Relaxed structures from a DFT study of interstitial Cr in Ge (Fd-3m)

They can include metastable forms and reference structures, such as a clean host or a free molecule. Learned potentials proposed many of the starting structures, and made any amorphous part.

A periodic cell (CrGe54, charge +4), relaxed in r2SCAN:
55
Lattice="8.5147 -8.5147 0 8.5147 0 8.5147 0 -8.5147 8.5147" pbc="T T T"
Ge 7.789 -6.39 2.136
Ge 4.959 -3.562 2.134
Ge 2.073 -0.76 2.126
Ge 6.386 -7.804 3.542
Ge 3.55 -4.967 3.543
Ge 9.217 -10.651 3.603
Ge 4.969 -6.386 4.94
Ge 7.793 -9.207 4.972
Ge 10.603 -6.377 4.988
Ge 2.146 -3.562 4.972
Ge 7.794 -3.558 4.978
Ge 4.975 -0.753 4.986
Ge 9.228 -13.455 6.413
Ge 6.415 -10.643 6.41
Ge 12.037 -10.639 6.411
Ge 3.564 -7.791 6.36
Ge 9.227 -7.829 6.412
Ge 6.373 -4.98 6.362
Ge 7.822 -12.048 7.822
Ge 4.956 -9.214 7.775
Ge 10.627 -9.239 7.825
Ge 2.145 -6.399 7.778
Ge 7.791 -6.375 7.778
Ge 13.48 -6.388 7.821
Ge 4.978 -3.558 7.776
Ge 10.568 -3.49 7.914
Ge 7.865 -0.78 7.914
Ge 9.247 -16.267 9.228
Ge 6.405 -13.463 9.208
Ge 12.034 -13.45 9.19
Ge 14.849 -10.673 9.238
Ge 3.599 -10.62 9.227
Ge 9.224 -10.644 9.242
Ge 6.417 -7.838 9.19
Ge 12.045 -7.822 9.211
Ge 9.194 -5.019 9.239
Ge 4.962 -6.392 10.531
Ge 10.641 -12.058 10.632
Ge 7.81 -9.228 10.633
Ge 13.489 -9.208 10.647
Ge 10.66 -6.382 10.65
Ge 7.834 -3.523 10.654
Ge 12.092 -16.299 11.996
Ge 9.227 -13.459 12.033
Ge 14.862 -13.519 12.027
Ge 6.409 -10.646 12.03
Ge 12.04 -10.636 12.028
Ge 9.229 -7.827 12.031
Cr 13.47 -14.907 13.517
Ge 13.466 -12.005 13.502
Ge 10.656 -9.214 13.491
Ge 7.862 -6.404 13.509
Ge 14.963 -16.372 14.896
Ge 12.019 -13.409 14.898
Ge 9.226 -10.641 14.854

A periodic cell (CrGe54, charge +4, atomic moments summing to 3.3 μB), relaxed in r2SCAN:
55
Lattice="8.5147 -8.5147 0 8.5147 0 8.5147 0 -8.5147 8.5147" pbc="T T T"
Ge 7.786 -6.393 2.138
Ge 4.96 -3.545 2.146
Ge 2.071 -0.752 2.09
Ge 6.379 -7.806 3.537
Ge 3.555 -4.967 3.538
Ge 9.225 -10.643 3.569
Ge 7.791 -9.226 4.97
Ge 4.968 -6.387 4.971
Ge 10.576 -6.389 4.981
Ge 2.143 -3.549 4.97
Ge 7.792 -3.547 4.979
Ge 4.955 -0.724 4.973
Ge 9.249 -13.462 6.394
Ge 6.399 -10.644 6.39
Ge 12.049 -10.642 6.391
Ge 3.555 -7.805 6.364
Ge 9.199 -7.827 6.396
Ge 6.378 -4.967 6.367
Ge 7.817 -12.056 7.816
Ge 4.966 -9.217 7.803
Ge 10.63 -9.234 7.82
Ge 2.142 -6.394 7.802
Ge 7.791 -6.379 7.803
Ge 13.477 -6.387 7.844
Ge 4.965 -3.556 7.803
Ge 10.588 -3.485 7.878
Ge 7.856 -0.775 7.876
Ge 9.225 -16.286 9.211
Ge 6.404 -13.458 9.216
Ge 12.046 -13.468 9.204
Ge 14.868 -10.657 9.217
Ge 3.578 -10.63 9.217
Ge 9.223 -10.646 9.218
Ge 6.403 -7.821 9.203
Ge 12.046 -7.83 9.217
Ge 9.223 -5.002 9.213
Ge 10.63 -12.069 10.643
Ge 7.819 -9.22 10.642
Ge 4.969 -6.385 10.608
Ge 7.861 -3.506 10.606
Ge 13.486 -9.229 10.661
Ge 10.663 -6.382 10.653
Ge 11.997 -16.357 11.978
Ge 9.204 -13.468 12.035
Ge 14.967 -13.443 11.984
Ge 12.035 -10.653 12.032
Ge 6.415 -10.635 12.032
Ge 9.246 -7.821 12.033
Ge 13.489 -12.047 13.491
Ge 10.656 -9.227 13.493
Ge 7.874 -6.383 13.488
Cr 13.474 -14.91 13.566
Ge 15.012 -16.388 14.943
Ge 11.959 -13.405 14.947
Ge 9.225 -10.643 14.864

A periodic cell (CrGe54, charge +2, atomic moments summing to 3.3 μB), relaxed in r2SCAN:
55
Lattice="8.5147 -8.5147 0 8.5147 0 8.5147 0 -8.5147 8.5147" pbc="T T T"
Ge 7.803 -6.389 2.139
Ge 4.966 -3.547 2.138
Ge 2.095 -0.743 2.105
Ge 6.384 -7.807 3.545
Ge 3.55 -4.967 3.546
Ge 9.224 -10.645 3.569
Ge 7.797 -9.223 4.962
Ge 4.967 -6.387 4.956
Ge 10.614 -6.374 4.973
Ge 2.135 -3.553 4.962
Ge 7.803 -3.549 4.966
Ge 4.98 -0.734 4.97
Ge 9.225 -13.47 6.387
Ge 6.395 -10.646 6.388
Ge 12.052 -10.642 6.387
Ge 3.549 -7.804 6.371
Ge 9.222 -7.819 6.388
Ge 6.384 -4.968 6.369
Ge 7.81 -12.059 7.805
Ge 4.963 -9.222 7.782
Ge 10.638 -9.23 7.806
Ge 2.131 -6.39 7.782
Ge 7.801 -6.383 7.781
Ge 4.97 -3.551 7.781
Ge 13.481 -6.387 7.866
Ge 10.589 -3.494 7.881
Ge 7.859 -0.765 7.881
Ge 9.237 -16.289 9.228
Ge 6.402 -13.465 9.234
Ge 12.045 -13.464 9.192
Ge 14.868 -10.657 9.228
Ge 3.579 -10.63 9.229
Ge 9.224 -10.644 9.221
Ge 6.403 -7.822 9.192
Ge 12.046 -7.822 9.235
Ge 9.212 -5 9.226
Ge 10.64 -12.061 10.627
Ge 7.808 -9.226 10.626
Ge 4.967 -6.386 10.564
Ge 7.838 -3.516 10.616
Ge 13.481 -9.226 10.653
Ge 10.644 -6.385 10.653
Ge 12.035 -16.345 11.983
Ge 9.222 -13.467 12.045
Ge 14.929 -13.455 11.985
Ge 6.402 -10.643 12.044
Ge 12.046 -10.644 12.046
Ge 9.227 -7.821 12.046
Ge 13.47 -12.041 13.483
Ge 10.646 -9.223 13.48
Ge 7.832 -6.399 13.484
Cr 13.477 -14.906 13.588
Ge 9.225 -10.643 14.881
Ge 14.982 -16.397 14.974
Ge 11.985 -13.403 14.974

A periodic cell (CrGe54, atomic moments summing to 3.4 μB), relaxed in r2SCAN:
55
Lattice="8.5147 -8.5147 0 8.5147 0 8.5147 0 -8.5147 8.5147" pbc="T T T"
Ge 7.792 -6.388 2.12
Ge 4.964 -3.559 2.119
Ge 2.1 -0.737 2.114
Ge 3.542 -4.973 3.549
Ge 9.215 -10.652 3.573
Ge 6.379 -7.81 3.551
Ge 7.801 -9.218 4.967
Ge 4.962 -6.389 4.96
Ge 10.626 -6.359 4.962
Ge 2.134 -3.552 4.967
Ge 7.804 -3.547 4.96
Ge 4.99 -0.72 4.961
Ge 9.228 -13.486 6.393
Ge 6.384 -10.639 6.395
Ge 12.064 -10.641 6.389
Ge 3.541 -7.812 6.383
Ge 9.226 -7.804 6.391
Ge 6.385 -4.968 6.382
Ge 7.794 -12.075 7.791
Ge 4.963 -9.22 7.793
Ge 10.641 -9.227 7.796
Ge 2.132 -6.391 7.793
Ge 7.807 -6.383 7.792
Ge 13.471 -6.402 7.781
Ge 4.969 -3.547 7.792
Ge 10.594 -3.495 7.859
Ge 7.861 -0.764 7.861
Ge 9.235 -16.302 9.242
Ge 6.372 -13.495 9.213
Ge 12.052 -13.477 9.211
Ge 9.217 -10.653 9.208
Ge 14.878 -10.653 9.246
Ge 3.566 -10.631 9.241
Ge 6.392 -7.817 9.21
Ge 12.059 -7.81 9.22
Ge 9.217 -4.989 9.244
Ge 10.637 -12.062 10.622
Ge 7.806 -9.233 10.62
Ge 13.469 -9.22 10.634
Ge 4.97 -6.385 10.594
Ge 10.648 -6.4 10.633
Ge 7.812 -3.542 10.63
Ge 12.034 -16.342 12.019
Ge 9.213 -13.47 12.046
Ge 14.914 -13.472 12.049
Ge 6.395 -10.651 12.048
Ge 12.037 -10.637 12.05
Ge 9.233 -7.836 12.048
Ge 13.471 -11.992 13.443
Ge 7.873 -6.407 13.445
Ge 10.642 -9.228 13.469
Cr 13.504 -14.873 13.635
Ge 9.226 -10.646 14.894
Ge 15.033 -16.399 14.96
Ge 11.987 -13.348 14.954

A periodic cell (CrGe54, charge -2), relaxed in r2SCAN:
55
Lattice="8.5147 -8.5147 0 8.5147 0 8.5147 0 -8.5147 8.5147" pbc="T T T"
Ge 7.803 -6.369 2.119
Ge 4.98 -3.548 2.117
Ge 2.17 -0.67 2.183
Ge 9.217 -10.65 3.549
Ge 6.389 -7.814 3.547
Ge 3.54 -4.966 3.544
Ge 10.662 -6.325 4.916
Ge 7.807 -3.534 4.94
Ge 5.027 -0.669 4.916
Ge 7.805 -9.229 4.97
Ge 4.964 -6.39 4.956
Ge 2.126 -3.547 4.968
Ge 12.092 -10.599 6.341
Ge 9.262 -7.781 6.349
Ge 9.197 -13.497 6.377
Ge 6.37 -10.678 6.377
Ge 3.537 -7.817 6.384
Ge 6.391 -4.959 6.373
Ge 13.539 -6.326 7.737
Ge 7.809 -12.063 7.806
Ge 4.963 -9.255 7.779
Ge 10.689 -9.182 7.777
Ge 2.101 -6.391 7.781
Ge 7.825 -6.391 7.769
Ge 4.961 -3.523 7.767
Ge 10.57 -3.517 7.862
Ge 7.829 -0.776 7.869
Ge 6.378 -13.485 9.213
Ge 12.026 -13.455 9.166
Ge 9.252 -10.617 9.181
Ge 6.408 -7.844 9.166
Ge 12.127 -7.752 9.179
Ge 9.235 -16.32 9.259
Ge 14.881 -10.693 9.28
Ge 3.545 -10.634 9.255
Ge 9.179 -4.988 9.275
Ge 4.979 -6.372 10.507
Ge 10.642 -12.043 10.598
Ge 7.824 -9.228 10.594
Ge 13.462 -9.228 10.634
Ge 10.65 -6.409 10.623
Ge 7.738 -3.619 10.73
Ge 9.225 -13.454 12.039
Ge 6.4 -10.632 12.039
Ge 12.141 -16.223 12.053
Ge 14.801 -13.593 12.108
Ge 12.06 -10.666 12.071
Ge 9.217 -7.817 12.056
Ge 13.412 -12.098 13.523
Ge 10.633 -9.24 13.47
Ge 7.794 -6.461 13.512
Cr 13.507 -14.875 13.697
Ge 9.211 -10.648 14.901
Ge 14.955 -16.423 15.004
Ge 11.949 -13.441 15.017

A periodic cell (CrGe54, charge -2, atomic moments summing to 2.3 μB), relaxed in r2SCAN:
55
Lattice="8.5147 -8.5147 0 8.5147 0 8.5147 0 -8.5147 8.5147" pbc="T T T"
Ge 7.799 -6.37 2.116
Ge 4.979 -3.549 2.118
Ge 2.137 -0.696 2.153
Ge 6.384 -7.809 3.547
Ge 3.544 -4.97 3.547
Ge 9.217 -10.65 3.569
Ge 10.613 -6.328 4.935
Ge 7.811 -3.536 4.943
Ge 5.021 -0.728 4.927
Ge 7.799 -9.223 4.973
Ge 4.965 -6.388 4.96
Ge 2.133 -3.552 4.971
Ge 9.209 -13.499 6.383
Ge 6.366 -10.662 6.385
Ge 12.083 -10.627 6.369
Ge 3.539 -7.816 6.391
Ge 9.236 -7.791 6.377
Ge 6.393 -4.961 6.383
Ge 13.531 -6.33 7.696
Ge 7.808 -12.06 7.79
Ge 4.968 -9.233 7.794
Ge 10.673 -9.198 7.777
Ge 2.12 -6.387 7.791
Ge 7.812 -6.389 7.784
Ge 4.963 -3.542 7.78
Ge 10.565 -3.498 7.886
Ge 7.85 -0.783 7.879
Ge 6.377 -13.483 9.213
Ge 12.045 -13.469 9.204
Ge 9.237 -10.632 9.201
Ge 6.399 -7.823 9.207
Ge 12.114 -7.761 9.173
Ge 9.234 -16.31 9.255
Ge 14.871 -10.68 9.27
Ge 3.556 -10.629 9.258
Ge 9.191 -4.998 9.275
Ge 4.966 -6.389 10.535
Ge 10.644 -12.046 10.611
Ge 7.822 -9.225 10.611
Ge 13.465 -9.213 10.629
Ge 10.662 -6.407 10.626
Ge 7.779 -3.575 10.679
Ge 9.213 -13.456 12.046
Ge 6.404 -10.648 12.046
Ge 12.087 -16.289 12.055
Ge 14.862 -13.533 12.063
Ge 12.048 -10.643 12.065
Ge 9.236 -7.827 12.057
Ge 13.424 -12.045 13.483
Ge 10.635 -9.236 13.476
Ge 7.84 -6.451 13.475
Cr 13.499 -14.888 13.634
Ge 9.215 -10.651 14.911
Ge 15.008 -16.468 14.965
Ge 11.908 -13.378 14.976

A periodic cell (CrGe54, charge -2, atomic moments summing to 3.4 μB), relaxed in r2SCAN:
55
Lattice="8.5147 -8.5147 0 8.5147 0 8.5147 0 -8.5147 8.5147" pbc="T T T"
Ge 7.8 -6.373 2.12
Ge 4.978 -3.551 2.119
Ge 2.132 -0.703 2.138
Ge 9.219 -10.648 3.571
Ge 6.383 -7.807 3.553
Ge 3.546 -4.971 3.551
Ge 10.614 -6.33 4.93
Ge 5.013 -0.748 4.924
Ge 7.801 -9.223 4.972
Ge 4.97 -6.382 4.97
Ge 2.129 -3.553 4.971
Ge 7.817 -3.537 4.961
Ge 9.209 -13.502 6.384
Ge 6.363 -10.656 6.386
Ge 12.078 -10.64 6.374
Ge 3.539 -7.812 6.394
Ge 9.233 -7.79 6.371
Ge 6.395 -4.959 6.396
Ge 13.506 -6.358 7.703
Ge 7.802 -12.063 7.787
Ge 4.965 -9.231 7.796
Ge 10.662 -9.207 7.77
Ge 2.119 -6.387 7.795
Ge 7.818 -6.385 7.794
Ge 4.969 -3.539 7.796
Ge 10.575 -3.482 7.884
Ge 7.863 -0.778 7.881
Ge 6.373 -13.492 9.208
Ge 12.044 -13.474 9.202
Ge 9.235 -10.635 9.196
Ge 6.396 -7.824 9.201
Ge 12.094 -7.777 9.185
Ge 9.236 -16.31 9.26
Ge 14.878 -10.671 9.274
Ge 3.558 -10.626 9.263
Ge 9.2 -4.99 9.273
Ge 4.979 -6.375 10.537
Ge 10.645 -12.046 10.616
Ge 7.822 -9.226 10.614
Ge 13.47 -9.213 10.627
Ge 10.658 -6.398 10.624
Ge 7.79 -3.565 10.67
Ge 12.075 -16.309 12.025
Ge 9.219 -13.455 12.049
Ge 6.413 -10.649 12.048
Ge 14.873 -13.515 12.056
Ge 12.044 -10.637 12.067
Ge 9.234 -7.826 12.061
Ge 13.442 -12.042 13.47
Ge 10.637 -9.23 13.48
Ge 7.83 -6.432 13.467
Cr 13.471 -14.912 13.599
Ge 9.221 -10.643 14.922
Ge 15.005 -16.467 14.963
Ge 11.919 -13.372 14.974

A periodic cell (CrGe54, charge -1, atomic moments summing to 2.8 μB), relaxed in r2SCAN:
55
Lattice="8.5147 -8.5147 0 8.5147 0 8.5147 0 -8.5147 8.5147" pbc="T T T"
Ge 7.798 -6.375 2.123
Ge 4.977 -3.554 2.124
Ge 2.129 -0.712 2.127
Ge 9.223 -10.646 3.566
Ge 6.384 -7.802 3.557
Ge 3.549 -4.969 3.556
Ge 10.596 -6.341 4.934
Ge 5.007 -0.743 4.94
Ge 7.802 -9.222 4.97
Ge 4.969 -6.382 4.973
Ge 2.131 -3.551 4.972
Ge 7.81 -3.537 4.967
Ge 9.217 -13.492 6.388
Ge 6.375 -10.649 6.388
Ge 12.072 -10.635 6.384
Ge 3.541 -7.81 6.392
Ge 9.23 -7.798 6.384
Ge 6.394 -4.958 6.396
Ge 13.494 -6.383 7.732
Ge 7.799 -12.067 7.794
Ge 4.967 -9.228 7.792
Ge 10.651 -9.217 7.79
Ge 2.121 -6.386 7.793
Ge 7.811 -6.389 7.794
Ge 4.964 -3.542 7.794
Ge 10.596 -3.504 7.869
Ge 7.858 -0.77 7.874
Ge 6.374 -13.493 9.213
Ge 12.043 -13.469 9.202
Ge 9.226 -10.64 9.21
Ge 6.397 -7.823 9.203
Ge 12.08 -7.79 9.204
Ge 9.236 -16.302 9.255
Ge 14.876 -10.664 9.26
Ge 3.57 -10.632 9.253
Ge 9.21 -4.993 9.255
Ge 4.974 -6.376 10.54
Ge 10.637 -12.055 10.624
Ge 7.809 -9.231 10.625
Ge 13.473 -9.214 10.637
Ge 10.654 -6.398 10.636
Ge 7.798 -3.559 10.653
Ge 12.065 -16.303 12.017
Ge 14.878 -13.504 12.046
Ge 9.209 -13.452 12.058
Ge 6.406 -10.649 12.063
Ge 12.041 -10.635 12.059
Ge 9.233 -7.829 12.059
Ge 13.455 -12.022 13.456
Ge 10.641 -9.228 13.477
Ge 7.843 -6.42 13.46
Cr 13.466 -14.928 13.572
Ge 11.951 -13.372 14.945
Ge 9.231 -10.645 14.912
Ge 15.02 -16.438 14.957

A periodic cell (CrGe54, charge +1, atomic moments summing to 4 μB), relaxed in r2SCAN:
55
Lattice="8.5147 -8.5147 0 8.5147 0 8.5147 0 -8.5147 8.5147" pbc="T T T"
Ge 7.801 -6.386 2.129
Ge 4.967 -3.551 2.13
Ge 2.086 -0.753 2.086
Ge 9.224 -10.644 3.577
Ge 6.385 -7.805 3.55
Ge 3.548 -4.967 3.55
Ge 7.799 -9.219 4.964
Ge 4.966 -6.387 4.956
Ge 10.61 -6.383 4.958
Ge 2.135 -3.553 4.964
Ge 7.801 -3.55 4.959
Ge 4.969 -0.736 4.958
Ge 9.23 -13.474 6.398
Ge 6.393 -10.641 6.396
Ge 12.055 -10.645 6.397
Ge 3.549 -7.805 6.381
Ge 9.219 -7.813 6.398
Ge 6.384 -4.968 6.38
Ge 7.806 -12.062 7.8
Ge 4.965 -9.221 7.789
Ge 10.64 -9.227 7.8
Ge 2.134 -6.389 7.79
Ge 7.797 -6.385 7.789
Ge 13.483 -6.386 7.842
Ge 4.967 -3.554 7.788
Ge 10.597 -3.505 7.851
Ge 7.85 -0.758 7.852
Ge 9.228 -16.297 9.229
Ge 6.398 -13.469 9.236
Ge 12.052 -13.471 9.215
Ge 3.572 -10.64 9.229
Ge 9.223 -10.644 9.221
Ge 14.874 -10.649 9.229
Ge 6.396 -7.816 9.215
Ge 12.051 -7.817 9.234
Ge 9.22 -4.994 9.228
Ge 10.639 -12.06 10.627
Ge 7.808 -9.228 10.628
Ge 13.479 -9.222 10.644
Ge 4.966 -6.387 10.599
Ge 10.647 -6.388 10.644
Ge 7.848 -3.506 10.597
Ge 12.009 -16.368 12.001
Ge 14.955 -13.431 11.999
Ge 9.22 -13.468 12.053
Ge 6.397 -10.644 12.054
Ge 12.05 -10.642 12.054
Ge 9.229 -7.819 12.053
Ge 13.48 -12.036 13.472
Ge 10.646 -9.224 13.475
Ge 7.837 -6.389 13.472
Cr 13.485 -14.901 13.552
Ge 9.224 -10.645 14.884
Ge 14.974 -16.388 14.973
Ge 11.993 -13.415 14.972

A periodic cell (CrGe54, charge +3, atomic moments summing to 2.6 μB), relaxed in r2SCAN:
55
Lattice="8.5147 -8.5147 0 8.5147 0 8.5147 0 -8.5147 8.5147" pbc="T T T"
Ge 7.788 -6.394 2.137
Ge 4.959 -3.539 2.142
Ge 2.071 -0.745 2.092
Ge 6.379 -7.811 3.546
Ge 3.555 -4.963 3.547
Ge 9.225 -10.643 3.577
Ge 7.79 -9.228 4.964
Ge 4.967 -6.388 4.958
Ge 10.582 -6.38 4.981
Ge 2.143 -3.546 4.963
Ge 7.793 -3.544 4.973
Ge 4.96 -0.713 4.969
Ge 9.244 -13.461 6.399
Ge 6.4 -10.654 6.396
Ge 12.048 -10.632 6.396
Ge 3.556 -7.805 6.369
Ge 9.203 -7.828 6.401
Ge 6.377 -4.968 6.369
Ge 7.817 -12.06 7.811
Ge 4.965 -9.223 7.786
Ge 10.63 -9.231 7.813
Ge 2.139 -6.395 7.786
Ge 7.794 -6.378 7.786
Ge 4.968 -3.551 7.783
Ge 13.477 -6.387 7.861
Ge 10.588 -3.485 7.883
Ge 7.856 -0.774 7.88
Ge 9.227 -16.282 9.219
Ge 6.405 -13.457 9.233
Ge 12.044 -13.463 9.195
Ge 14.867 -10.662 9.224
Ge 3.578 -10.623 9.227
Ge 9.223 -10.646 9.227
Ge 6.405 -7.824 9.195
Ge 12.043 -7.833 9.234
Ge 9.22 -5.006 9.221
Ge 10.63 -12.073 10.63
Ge 7.819 -9.216 10.629
Ge 4.968 -6.386 10.569
Ge 7.86 -3.51 10.604
Ge 13.487 -9.236 10.657
Ge 10.66 -6.381 10.65
Ge 12.01 -16.339 11.975
Ge 9.207 -13.469 12.042
Ge 14.956 -13.46 11.976
Ge 12.035 -10.661 12.038
Ge 6.416 -10.628 12.037
Ge 9.244 -7.82 12.04
Ge 13.483 -12.061 13.488
Ge 10.655 -9.23 13.486
Ge 7.866 -6.391 13.487
Cr 13.478 -14.906 13.574
Ge 9.225 -10.643 14.872
Ge 15.002 -16.381 14.962
Ge 11.965 -13.414 14.965

A periodic cell (CrGe54, charge +3, atomic moments summing to 4 μB), relaxed in r2SCAN:
55
Lattice="8.5147 -8.5147 0 8.5147 0 8.5147 0 -8.5147 8.5147" pbc="T T T"
Ge 7.8 -6.387 2.144
Ge 4.966 -3.549 2.143
Ge 2.091 -0.745 2.108
Ge 6.384 -7.806 3.537
Ge 3.549 -4.967 3.536
Ge 9.224 -10.644 3.565
Ge 7.798 -9.221 4.972
Ge 4.966 -6.387 4.963
Ge 10.611 -6.371 4.979
Ge 2.134 -3.554 4.972
Ge 7.8 -3.548 4.975
Ge 4.981 -0.734 4.977
Ge 9.225 -13.471 6.382
Ge 6.394 -10.645 6.38
Ge 12.053 -10.643 6.379
Ge 3.55 -7.804 6.364
Ge 9.222 -7.817 6.381
Ge 6.383 -4.969 6.363
Ge 7.807 -12.06 7.814
Ge 4.963 -9.223 7.794
Ge 10.64 -9.228 7.814
Ge 2.132 -6.39 7.794
Ge 7.801 -6.384 7.794
Ge 4.969 -3.551 7.793
Ge 13.481 -6.387 7.861
Ge 10.589 -3.495 7.883
Ge 7.858 -0.765 7.884
Ge 9.234 -16.289 9.221
Ge 6.397 -13.468 9.225
Ge 12.047 -13.466 9.188
Ge 14.869 -10.654 9.222
Ge 3.577 -10.632 9.222
Ge 9.224 -10.645 9.21
Ge 6.401 -7.822 9.188
Ge 12.05 -7.82 9.225
Ge 9.214 -4.999 9.221
Ge 10.638 -12.062 10.636
Ge 7.809 -9.227 10.635
Ge 4.969 -6.386 10.581
Ge 7.843 -3.511 10.619
Ge 13.479 -9.225 10.66
Ge 10.647 -6.388 10.658
Ge 12.026 -16.351 11.978
Ge 9.217 -13.465 12.039
Ge 14.94 -13.449 11.979
Ge 6.402 -10.644 12.037
Ge 12.045 -10.645 12.039
Ge 9.232 -7.824 12.038
Ge 13.47 -12.04 13.488
Ge 10.647 -9.225 13.49
Ge 7.838 -6.4 13.488
Cr 13.479 -14.905 13.568
Ge 9.224 -10.644 14.878
Ge 14.987 -16.397 14.968
Ge 11.982 -13.401 14.969

A periodic cell (CrGe54, charge +2, atomic moments summing to 3.3 μB), relaxed in r2SCAN:
55
Lattice="8.5147 -8.5147 0 8.5147 0 8.5147 0 -8.5147 8.5147" pbc="T T T"
Ge 7.865 -6.502 2.041
Ge 4.841 -3.478 2.034
Ge 2.09 -0.734 2.133
Cr 6.328 -5.013 3.349
Ge 9.194 -10.661 3.548
Ge 6.377 -7.845 3.549
Ge 3.496 -4.964 3.546
Ge 7.797 -9.242 4.989
Ge 10.611 -6.431 4.974
Ge 7.774 -3.574 5.021
Ge 2.1 -3.545 4.986
Ge 4.911 -0.735 4.973
Ge 4.921 -6.422 5.053
Ge 9.191 -13.502 6.367
Ge 6.355 -10.663 6.372
Ge 12.034 -10.66 6.41
Ge 3.479 -7.858 6.398
Ge 9.199 -7.822 6.409
Ge 6.353 -4.989 6.482
Ge 7.791 -12.068 7.79
Ge 4.965 -9.228 7.792
Ge 10.617 -9.24 7.811
Ge 2.112 -6.372 7.792
Ge 7.796 -6.421 7.85
Ge 13.429 -6.429 7.778
Ge 10.586 -3.606 7.779
Ge 7.734 -0.755 7.781
Ge 4.922 -3.547 7.851
Ge 9.246 -16.404 9.121
Ge 6.347 -13.507 9.142
Ge 3.448 -10.608 9.122
Ge 12.034 -13.508 9.247
Ge 9.198 -10.659 9.219
Ge 6.35 -7.825 9.246
Ge 12.033 -7.825 9.226
Ge 14.877 -10.658 9.256
Ge 9.196 -4.977 9.254
Ge 10.61 -12.073 10.638
Ge 7.781 -9.252 10.639
Ge 13.443 -9.236 10.648
Ge 10.619 -6.413 10.645
Ge 4.936 -6.408 10.658
Ge 7.773 -3.567 10.664
Ge 9.216 -13.526 12.045
Ge 6.331 -10.649 12.05
Ge 12.027 -16.347 12.05
Ge 14.868 -13.502 12.071
Ge 12.036 -10.668 12.062
Ge 9.185 -7.821 12.058
Ge 13.451 -12.082 13.479
Ge 10.605 -9.248 13.452
Ge 7.771 -6.408 13.477
Ge 14.866 -16.346 14.875
Ge 12.028 -13.504 14.876
Ge 9.206 -10.649 14.896

A periodic cell (CrGe54, atomic moments summing to 3.3 μB), relaxed in r2SCAN:
55
Lattice="8.5147 -8.5147 0 8.5147 0 8.5147 0 -8.5147 8.5147" pbc="T T T"
Ge 7.828 -6.42 2.119
Ge 4.983 -3.57 2.14
Ge 2.144 -0.733 2.13
Ge 9.246 -10.682 3.551
Ge 6.446 -7.822 3.593
Ge 3.563 -4.984 3.566
Ge 4.973 -6.436 4.948
Ge 7.844 -9.279 4.978
Ge 10.694 -6.419 4.98
Ge 2.143 -3.575 4.976
Ge 7.857 -3.556 4.96
Ge 4.995 -0.726 4.973
Ge 6.507 -5.104 6.304
Ge 9.232 -13.503 6.396
Ge 6.4 -10.667 6.406
Ge 12.127 -10.712 6.383
Ge 9.277 -7.857 6.39
Ge 3.563 -7.821 6.41
Ge 5.118 -3.707 7.658
Ge 7.818 -12.086 7.809
Ge 4.98 -9.245 7.811
Ge 10.692 -9.23 7.842
Ge 7.872 -6.453 7.822
Ge 2.138 -6.403 7.802
Ge 13.499 -6.391 7.806
Ge 10.66 -3.564 7.806
Ge 7.799 -0.748 7.821
Ge 9.24 -16.353 9.224
Ge 6.404 -13.499 9.245
Ge 12.093 -13.503 9.206
Ge 3.565 -10.667 9.24
Ge 14.923 -10.717 9.235
Ge 6.395 -7.822 9.231
Ge 9.227 -4.965 9.23
Cr 12.34 -10.773 9.266
Ge 9.213 -10.658 9.258
Ge 12.06 -7.715 9.297
Ge 4.985 -6.393 10.641
Ge 7.821 -3.57 10.628
Ge 10.623 -12.09 10.709
Ge 7.804 -9.225 10.665
Ge 13.471 -9.124 10.719
Ge 10.61 -6.36 10.663
Ge 12.09 -16.346 12.063
Ge 9.235 -13.547 12.096
Ge 14.916 -13.488 12.069
Ge 6.406 -10.671 12.082
Ge 12.057 -10.63 12.137
Ge 9.221 -7.804 12.087
Ge 13.497 -12.073 13.481
Ge 10.627 -9.213 13.507
Ge 7.797 -6.4 13.493
Ge 14.912 -16.341 14.929
Ge 12.088 -13.486 14.913
Ge 9.239 -10.653 14.93
